Relaxed structures: Nb5Si3

In Nb5Si3, one Nb atom in 20 (site 1 of 3) was replaced by Ga, Sr or Ir. All runs used one cell of 32 atoms, in which the atoms and the lattice relaxed.

Ga substituting for Nb (site 1 of 3) in Nb5Si3 (Fmmm), 1 in 20, relaxed in r2SCAN:
{"group": "C2/m", "cell": {"a": 9.265, "b": 11.906, "c": 9.273, "beta": 90.02}, "sites": [["Ga", "2a", 0, 0, 0], ["Nb", "2b", 0, 0.5, 0], ["Nb", "2c", 0, 0, 0.5], ["Nb", "2d", 0, 0.5, 0.5], ["Nb", "8j", 0.0828, 0.1503, 0.7502], ["Nb", "8j", 0.0835, 0.3524, 0.2497], ["Nb", "8j", 0.2484, 0.1489, 0.0827], ["Nb", "8j", 0.2491, 0.1486, 0.4163], ["Si", "4g", 0, 0.2589, 0], ["Si", "4h", 0, 0.2511, 0.5], ["Si", "4i", 0.1193, 0, 0.2469], ["Si", "4i", 0.1235, 0.5, 0.7499], ["Si", "4i", 0.2462, 0, 0.8799], ["Si", "4i", 0.2492, 0, 0.6229]]}

Ga substituting for Nb (site 1 of 3) in Nb5Si3 (Fmmm), 1 in 20, relaxed in PBEsol:
{"group": "C2/m", "cell": {"a": 9.212, "b": 11.838, "c": 9.221, "beta": 90.02}, "sites": [["Ga", "2a", 0, 0, 0], ["Nb", "2b", 0, 0.5, 0], ["Nb", "2c", 0, 0, 0.5], ["Nb", "2d", 0, 0.5, 0.5], ["Nb", "8j", 0.0833, 0.1509, 0.7501], ["Nb", "8j", 0.0838, 0.352, 0.2498], ["Nb", "8j", 0.2483, 0.1495, 0.0832], ["Nb", "8j", 0.249, 0.1491, 0.4159], ["Si", "4g", 0, 0.2591, 0], ["Si", "4h", 0, 0.2512, 0.5], ["Si", "4i", 0.1187, 0, 0.2474], ["Si", "4i", 0.1227, 0.5, 0.7499], ["Si", "4i", 0.2467, 0, 0.8804], ["Si", "4i", 0.2493, 0, 0.6221]]}

Ga substituting for Nb (site 1 of 3) in Nb5Si3 (Fmmm), 1 in 20, relaxed in HSE06:
{"group": "C2/m", "cell": {"a": 9.231, "b": 11.856, "c": 9.237, "beta": 90.03}, "sites": [["Ga", "2a", 0, 0, 0], ["Nb", "2b", 0, 0.5, 0], ["Nb", "2c", 0, 0, 0.5], ["Nb", "2d", 0, 0.5, 0.5], ["Nb", "8j", 0.0829, 0.1503, 0.7499], ["Nb", "8j", 0.0835, 0.3522, 0.2498], ["Nb", "8j", 0.2489, 0.149, 0.0828], ["Nb", "8j", 0.2491, 0.1488, 0.4163], ["Si", "4g", 0, 0.2583, 0], ["Si", "4h", 0, 0.2511, 0.5], ["Si", "4i", 0.1192, 0, 0.2469], ["Si", "4i", 0.1231, 0.5, 0.7498], ["Si", "4i", 0.2464, 0, 0.8801], ["Si", "4i", 0.2494, 0, 0.6226]]}

Sr substituting for Nb (site 1 of 3) in Nb5Si3 (Fmmm), 1 in 20, relaxed in r2SCAN:
{"group": "C2/m", "cell": {"a": 9.439, "b": 11.882, "c": 9.426, "beta": 90.01}, "sites": [["Nb", "2b", 0, 0.5, 0], ["Nb", "2c", 0, 0, 0.5], ["Nb", "2d", 0, 0.5, 0.5], ["Nb", "8j", 0.0814, 0.3516, 0.2538], ["Nb", "8j", 0.0869, 0.1511, 0.7417], ["Nb", "8j", 0.2434, 0.3497, 0.9141], ["Nb", "8j", 0.2481, 0.3503, 0.5823], ["Si", "4g", 0, 0.2555, 0], ["Si", "4h", 0, 0.2494, 0.5], ["Si", "4i", 0.1215, 0.5, 0.749], ["Si", "4i", 0.1253, 0, 0.2584], ["Si", "4i", 0.2417, 0.5, 0.1256], ["Si", "4i", 0.2493, 0.5, 0.3796], ["Sr", "2a", 0, 0, 0]]}

Sr substituting for Nb (site 1 of 3) in Nb5Si3 (Fmmm), 1 in 20, relaxed in PBEsol:
{"group": "C2/m", "cell": {"a": 9.378, "b": 11.799, "c": 9.367, "beta": 90.01}, "sites": [["Nb", "2b", 0, 0.5, 0], ["Nb", "2c", 0, 0, 0.5], ["Nb", "2d", 0, 0.5, 0.5], ["Nb", "8j", 0.0819, 0.351, 0.2536], ["Nb", "8j", 0.0871, 0.1513, 0.7424], ["Nb", "8j", 0.244, 0.3492, 0.9134], ["Nb", "8j", 0.2483, 0.3498, 0.5827], ["Si", "4g", 0, 0.2556, 0], ["Si", "4h", 0, 0.2494, 0.5], ["Si", "4i", 0.1207, 0.5, 0.749], ["Si", "4i", 0.1243, 0, 0.2581], ["Si", "4i", 0.242, 0.5, 0.1247], ["Si", "4i", 0.2493, 0.5, 0.3803], ["Sr", "2a", 0, 0, 0]]}

Sr substituting for Nb (site 1 of 3) in Nb5Si3 (Fmmm), 1 in 20, relaxed in HSE06:
{"group": "C2/m", "cell": {"a": 9.392, "b": 11.85, "c": 9.378, "beta": 90.0}, "sites": [["Nb", "2b", 0, 0.5, 0], ["Nb", "2c", 0, 0, 0.5], ["Nb", "2d", 0, 0.5, 0.5], ["Nb", "8j", 0.0816, 0.3517, 0.2537], ["Nb", "8j", 0.0869, 0.1513, 0.7417], ["Nb", "8j", 0.2435, 0.3495, 0.9144], ["Nb", "8j", 0.2482, 0.3503, 0.5824], ["Si", "4g", 0, 0.2546, 0], ["Si", "4h", 0, 0.2496, 0.5], ["Si", "4i", 0.1215, 0.5, 0.7491], ["Si", "4i", 0.1246, 0, 0.2577], ["Si", "4i", 0.2424, 0.5, 0.1248], ["Si", "4i", 0.2494, 0.5, 0.3797], ["Sr", "2a", 0, 0, 0]]}

Ir substituting for Nb (site 1 of 3) in Nb5Si3 (Fmmm), 1 in 20, relaxed in r2SCAN:
{"group": "C2/m", "cell": {"a": 9.224, "b": 11.979, "c": 9.23, "beta": 90.01}, "sites": [["Ir", "2a", 0, 0, 0], ["Nb", "2b", 0, 0.5, 0], ["Nb", "2c", 0, 0, 0.5], ["Nb", "2d", 0, 0.5, 0.5], ["Nb", "8j", 0.0831, 0.1527, 0.2503], ["Nb", "8j", 0.0835, 0.3531, 0.7507], ["Nb", "8j", 0.248, 0.148, 0.5838], ["Nb", "8j", 0.2487, 0.1512, 0.9184], ["Si", "4g", 0, 0.2577, 0], ["Si", "4h", 0, 0.2524, 0.5], ["Si", "4i", 0.1163, 0, 0.7578], ["Si", "4i", 0.1245, 0.5, 0.2492], ["Si", "4i", 0.241, 0, 0.1175], ["Si", "4i", 0.2483, 0, 0.3765]]}

Ir substituting for Nb (site 1 of 3) in Nb5Si3 (Fmmm), 1 in 20, relaxed in PBEsol:
{"group": "C2/m", "cell": {"a": 9.174, "b": 11.909, "c": 9.178, "beta": 90.01}, "sites": [["Ir", "2a", 0, 0, 0], ["Nb", "2b", 0, 0.5, 0], ["Nb", "2c", 0, 0, 0.5], ["Nb", "2d", 0, 0.5, 0.5], ["Nb", "8j", 0.0835, 0.153, 0.2505], ["Nb", "8j", 0.0839, 0.3527, 0.7507], ["Nb", "8j", 0.248, 0.1485, 0.5841], ["Nb", "8j", 0.2488, 0.1515, 0.918], ["Si", "4g", 0, 0.2574, 0], ["Si", "4h", 0, 0.2525, 0.5], ["Si", "4i", 0.1159, 0, 0.7573], ["Si", "4i", 0.1237, 0.5, 0.2493], ["Si", "4i", 0.2417, 0, 0.1172], ["Si", "4i", 0.2484, 0, 0.3774]]}

Ir substituting for Nb (site 1 of 3) in Nb5Si3 (Fmmm), 1 in 20, relaxed in HSE06:
{"group": "C2/m", "cell": {"a": 9.186, "b": 11.931, "c": 9.192, "beta": 90.01}, "sites": [["Ir", "2a", 0, 0, 0], ["Nb", "2b", 0, 0.5, 0], ["Nb", "2c", 0, 0, 0.5], ["Nb", "2d", 0, 0.5, 0.5], ["Nb", "8j", 0.0833, 0.1531, 0.2504], ["Nb", "8j", 0.0835, 0.353, 0.7507], ["Nb", "8j", 0.248, 0.1481, 0.584], ["Nb", "8j", 0.2489, 0.1515, 0.9185], ["Si", "4g", 0, 0.2576, 0], ["Si", "4h", 0, 0.2525, 0.5], ["Si", "4i", 0.1159, 0, 0.7579], ["Si", "4i", 0.1241, 0.5, 0.2492], ["Si", "4i", 0.241, 0, 0.1172], ["Si", "4i", 0.2483, 0, 0.3768]]}
